Relaxed structures: Zr3CoNi2Al3

Films of Zr3CoNi2Al3 with (10-10) faces were cut to different thicknesses. Each has the bulk's composition, and bare surfaces. Indices refer to the conventional cell of the ordered crystal (P-62m). The in-plane lattice was held at the bulk's, and all atoms relaxed.

Zr3CoNi2Al3 (P-62m), relaxed in r2SCAN+rVV10:
{"group": "P-62m", "cell": {"a": 6.799, "c": 3.52}, "sites": [["Al", "3g", 0, 0.7534, 0.5], ["Co", "1a", 0, 0, 0], ["Ni", "2d", "1/3", "2/3", 0.5], ["Zr", "3f", 0, 0.4093, 0]]}

The (10-10) surface of Zr3CoNi2Al3 (P-62m), 5.9 Å film, relaxed in r2SCAN:
9
Lattice="6.8138 0 0 0 3.5293 0 0 0 17.7947" pbc="T T F"
Zr 2.004 0 6.669
Ni 0.059 1.765 7.089
Al 4.308 1.765 7.42
Co 3.252 0 8.897
Zr 6.158 0 8.897
Al 1.698 1.765 8.897
Al 4.308 1.765 10.375
Ni 0.059 1.765 10.706
Zr 2.004 0 11.125

The (10-10) surface of Zr3CoNi2Al3 (P-62m), 5.9 Å film, relaxed in PBEsol:
9
Lattice="6.7785 0 0 0 3.5048 0 0 0 17.7947" pbc="T T F"
Zr 1.982 0 6.682
Ni 0.055 1.752 7.088
Al 4.294 1.752 7.413
Co 3.245 0 8.897
Zr 6.134 0 8.897
Al 1.683 1.752 8.897
Al 4.294 1.752 10.382
Ni 0.055 1.752 10.707
Zr 1.982 0 11.113

The (10-10) surface of Zr3CoNi2Al3 (P-62m), 5.9 Å film, relaxed in r2SCAN+rVV10:
9
Lattice="6.7993 0 0 0 3.5196 0 0 0 17.7947" pbc="T T F"
Zr 1.996 0 6.666
Ni 0.058 1.76 7.089
Al 4.3 1.76 7.416
Co 3.246 0 8.897
Zr 6.147 0 8.897
Al 1.695 1.76 8.897
Al 4.3 1.76 10.379
Ni 0.058 1.76 10.706
Zr 1.996 0 11.129

The (10-10) surface of Zr3CoNi2Al3 (P-62m), 11.7 Å film, relaxed in r2SCAN:
18
Lattice="6.8138 0 0 0 3.5293 0 0 0 23.6664" pbc="T T F"
Zr 2.047 0 6.686
Ni 0.09 1.765 7.077
Al 4.349 1.765 7.342
Co 3.334 0 8.807
Zr 6.168 0 8.85
Al 1.707 1.765 8.973
Al 4.208 1.765 10.311
Ni 6.784 1.765 10.852
Zr 1.976 0 11.335
Zr 5.382 0 12.332
Ni 3.377 1.765 12.815
Al 0.801 1.765 13.355
Al 5.114 1.765 14.693
Zr 2.761 0 14.817
Co 6.741 0 14.859
Al 0.942 1.765 16.324
Ni 3.497 1.765 16.589
Zr 5.454 0 16.981

The (10-10) surface of Zr3CoNi2Al3 (P-62m), 11.7 Å film, relaxed in PBEsol:
18
Lattice="6.7785 0 0 0 3.5048 0 0 0 23.6664" pbc="T T F"
Zr 2.02 0 6.713
Ni 0.086 1.752 7.097
Al 4.334 1.752 7.339
Co 3.326 0 8.816
Zr 6.135 0 8.865
Al 1.691 1.752 8.993
Al 4.192 1.752 10.326
Ni 6.748 1.752 10.86
Zr 1.971 0 11.334
Zr 5.36 0 12.332
Ni 3.359 1.752 12.807
Al 0.803 1.752 13.34
Al 5.08 1.752 14.674
Zr 2.746 0 14.801
Co 6.716 0 14.85
Al 0.945 1.752 16.327
Ni 3.476 1.752 16.57
Zr 5.409 0 16.953

The (10-10) surface of Zr3CoNi2Al3 (P-62m), 11.7 Å film, relaxed in r2SCAN+rVV10:
18
Lattice="6.7993 0 0 0 3.5196 0 0 0 23.6664" pbc="T T F"
Zr 2.038 0 6.687
Ni 0.089 1.76 7.082
Al 4.341 1.76 7.343
Co 3.328 0 8.812
Zr 6.155 0 8.856
Al 1.704 1.76 8.977
Al 4.2 1.76 10.315
Ni 6.77 1.76 10.854
Zr 1.972 0 11.335
Zr 5.371 0 12.332
Ni 3.371 1.76 12.812
Al 0.8 1.76 13.352
Al 5.103 1.76 14.689
Zr 2.756 0 14.81
Co 6.728 0 14.854
Al 0.941 1.76 16.323
Ni 3.488 1.76 16.584
Zr 5.438 0 16.979

The (10-10) surface of Zr3CoNi2Al3 (P-62m), 17.6 Å film, relaxed in r2SCAN:
27
Lattice="6.8138 0 0 0 3.5293 0 0 0 29.5382" pbc="T T F"
Zr 2.058 0 6.663
Ni 0.101 1.765 7.056
Al 4.359 1.765 7.328
Co 3.345 0 8.79
Zr 6.18 0 8.832
Al 1.718 1.765 8.953
Al 4.231 1.765 10.3
Ni 6.799 1.765 10.839
Zr 1.989 0 11.31
Zr 5.39 0 12.347
Ni 3.386 1.765 12.805
Al 0.806 1.765 13.318
Zr 2.765 0 14.769
Co 6.79 0 14.769
Al 5.115 1.765 14.769
Al 0.806 1.765 16.221
Ni 3.386 1.765 16.733
Zr 5.39 0 17.191
Zr 1.989 0 18.228
Ni 6.799 1.765 18.699
Al 4.231 1.765 19.238
Al 1.718 1.765 20.585
Co 3.345 0 20.748
Zr 6.18 0 20.707
Al 4.359 1.765 22.211
Ni 0.101 1.765 22.482
Zr 2.058 0 22.875

The (10-10) surface of Zr3CoNi2Al3 (P-62m), 17.6 Å film, relaxed in PBEsol:
27
Lattice="6.7785 0 0 0 3.5048 0 0 0 29.5382" pbc="T T F"
Zr 2.028 0 6.708
Ni 0.097 1.752 7.093
Al 4.343 1.752 7.343
Co 3.335 0 8.815
Zr 6.146 0 8.864
Al 1.701 1.752 8.989
Al 4.213 1.752 10.331
Ni 6.762 1.752 10.863
Zr 1.984 0 11.324
Zr 5.366 0 12.364
Ni 3.37 1.752 12.815
Al 0.809 1.752 13.315
Zr 2.749 0 14.769
Co 6.76 0 14.769
Al 5.08 1.752 14.769
Al 0.809 1.752 16.223
Ni 3.37 1.752 16.723
Zr 5.366 0 17.174
Zr 1.984 0 18.214
Ni 6.762 1.752 18.676
Al 4.213 1.752 19.207
Al 1.701 1.752 20.55
Co 3.335 0 20.723
Zr 6.146 0 20.674
Al 4.343 1.752 22.196
Ni 0.097 1.752 22.445
Zr 2.028 0 22.831

The (10-10) surface of Zr3CoNi2Al3 (P-62m), 17.6 Å film, relaxed in r2SCAN+rVV10:
27
Lattice="6.7993 0 0 0 3.5196 0 0 0 29.5382" pbc="T T F"
Zr 2.048 0 6.671
Ni 0.099 1.76 7.067
Al 4.351 1.76 7.335
Co 3.338 0 8.8
Zr 6.167 0 8.844
Al 1.714 1.76 8.963
Al 4.221 1.76 10.309
Ni 6.785 1.76 10.847
Zr 1.986 0 11.316
Zr 5.379 0 12.351
Ni 3.38 1.76 12.808
Al 0.806 1.76 13.319
Zr 2.761 0 14.769
Co 6.777 0 14.769
Al 5.103 1.76 14.769
Al 0.806 1.76 16.219
Ni 3.38 1.76 16.73
Zr 5.379 0 17.187
Zr 1.986 0 18.222
Ni 6.785 1.76 18.691
Al 4.221 1.76 19.229
Al 1.714 1.76 20.575
Co 3.338 0 20.738
Zr 6.167 0 20.694
Al 4.351 1.76 22.204
Ni 0.099 1.76 22.471
Zr 2.048 0 22.868
